Crystal record: TiPt3S3Te4Se (Cm)

This crystal was modelled from TiPt3S3Se5 (Cm; itself made from PtSe2 by substitution) by replacing 80% of the Se by Te in an ordered pattern.

The geometry is from r2SCAN+D3(BJ) (VASP, 450 eV cutoff) under symmetry constraints. Values from rev-vdW-DF2 (Quantum ESPRESSO) follow a separate relaxation.

Computing times, on virtual CPUs of a shared Intel Xeon server
Method | k-points | One run
r2SCAN+D3(BJ) (VASP) | 8×5×8 | not given
r2SCAN+D3(BJ) (GPAW) | 8×5×8 | 37 min on 8 CPUs
rev-vdW-DF2 (Quantum ESPRESSO) | 8×5×8 | not given
HSE06+D3(BJ) (VASP) | 4×3×4 | not given
One run is the wall time to compute the 12-atom cell from scratch, at fixed geometry with those k-points, plus any analysis of its bands, orbitals and charges, which differs between methods.

The formation energy's elemental references include the S8 molecule. The density of states is a broadened average over interpolated bands, and can be 20% or more from the value at the Fermi level itself.

The crystal is monoclinic (Cm). Its primitive cell in POSCAR format:
TiPt3S3Te4Se
1.0
0 3.7443 0
-2.0009 0 5.9966
10.3968 -1.8721 5.572
S Ti Te Se Pt
3 1 4 1 3
Direct
0.2062 0.0886 0.4125
0.9344 0.4035 0.8688
0.3 0.3655 0.6
0.4928 0.475 0.9855
0.6827 0.6035 0.3654
0.5765 0.1413 0.153
0.4341 0.9127 0.8681
0.8208 0.8401 0.6416
0.0486 0.6645 0.0972
0.9987 0.0557 0.9973
0.7536 0.2257 0.5072
0.2516 0.7237 0.5033

Formation energy (eV/atom): r2SCAN+D3(BJ) gives −0.590
Volume per atom (Å³): r2SCAN+D3(BJ) gives 22.93, rev-vdW-DF2 gives 22.79
Density of states within 0.4 eV of E_F (states/eV per atom): r2SCAN+D3(BJ) gives 0.23, rev-vdW-DF2 gives 0.32

It has no band gap in r2SCAN+D3(BJ), and the states at the Fermi level are mainly Pt d and Te p.